Relaxed structures: TiNbCo4Ag2

One point defect at a time was put into TiNbCo4Ag2: Ti vacancy; Co vacancy (next to 4 Ag, 4 Co and 4 Nb). The perfect cell has 32 atoms. Its lattice was held, and the atoms relaxed.

A neutral Ti vacancy in TiNbCo4Ag2 (P-4m2), 32-atom cell, spin-polarized, relaxed in PBEsol:
{"group": "I-4m2", "cell": {"a": 7.29, "c": 15.578}, "sites": [["Ag", "8i", 0, 0.2363, 0.8849], ["Ag", "8i", 0, 0.2456, 0.3768], ["Co", "8g", 0.244, 0.244, 0.5], ["Co", "8h", 0.2465, 0.2535, 0.75], ["Co", "8i", 0, 0.2567, 0.6257], ["Co", "8i", 0, 0.258, 0.1284], ["Nb", "2c", 0, 0.5, 0.25], ["Nb", "2d", 0, 0.5, 0.75], ["Nb", "4e", 0, 0, 0.2481], ["Ti", "2b", 0, 0, 0.5], ["Ti", "4f", 0, 0.5, 0.0006]]}

A neutral Ti vacancy in TiNbCo4Ag2 (P-4m2), 32-atom cell, spin-polarized, relaxed in r2SCAN (doubtful):
{"group": "I-4m2", "cell": {"a": 7.419, "c": 15.667}, "sites": [["Ag", "8i", 0, 0.2368, 0.8839], ["Ag", "8i", 0, 0.2465, 0.3766], ["Co", "8g", 0.2453, 0.2453, 0.5], ["Co", "8h", 0.2469, 0.2531, 0.75], ["Co", "8i", 0, 0.2559, 0.623], ["Co", "8i", 0, 0.2569, 0.1242], ["Nb", "2c", 0, 0.5, 0.25], ["Nb", "2d", 0, 0.5, 0.75], ["Nb", "4e", 0, 0, 0.2486], ["Ti", "2b", 0, 0, 0.5], ["Ti", "4f", 0, 0.5, 0.0004]]}

A neutral Co vacancy (next to 4 Ag, 4 Co and 4 Nb) in TiNbCo4Ag2 (P-4m2), 32-atom cell, spin-polarized, relaxed in PBEsol:
{"group": "I-4m2", "cell": {"a": 7.29, "c": 15.578}, "sites": [["Ag", "8i", 0, 0.2534, 0.122], ["Ag", "8i", 0, 0.2539, 0.623], ["Co", "2a", 0, 0, 0], ["Co", "2b", 0, 0, 0.5], ["Co", "2c", 0, 0.5, 0.25], ["Co", "4e", 0, 0, 0.2498], ["Co", "4f", 0, 0.5, 0.5014], ["Co", "8i", 0, 0.2456, 0.8747], ["Co", "8i", 0, 0.247, 0.3719], ["Nb", "8h", 0.2489, 0.2511, 0.75], ["Ti", "8g", 0.2482, 0.2482, 0.5]]}

A neutral Co vacancy (next to 4 Ag, 4 Co and 4 Nb) in TiNbCo4Ag2 (P-4m2), 32-atom cell, spin-polarized, relaxed in r2SCAN (doubtful):
{"group": "I-4m2", "cell": {"a": 7.419, "c": 15.667}, "sites": [["Ag", "8i", 0, 0.2524, 0.6241], ["Ag", "8i", 0, 0.2546, 0.1215], ["Co", "2a", 0, 0, 0], ["Co", "2b", 0, 0, 0.5], ["Co", "2c", 0, 0.5, 0.25], ["Co", "4e", 0, 0, 0.2486], ["Co", "4f", 0, 0.5, 0.5023], ["Co", "8i", 0, 0.2447, 0.8807], ["Co", "8i", 0, 0.2473, 0.3746], ["Nb", "8h", 0.2497, 0.2503, 0.25], ["Ti", "8g", 0.2462, 0.2462, 0.5]]}
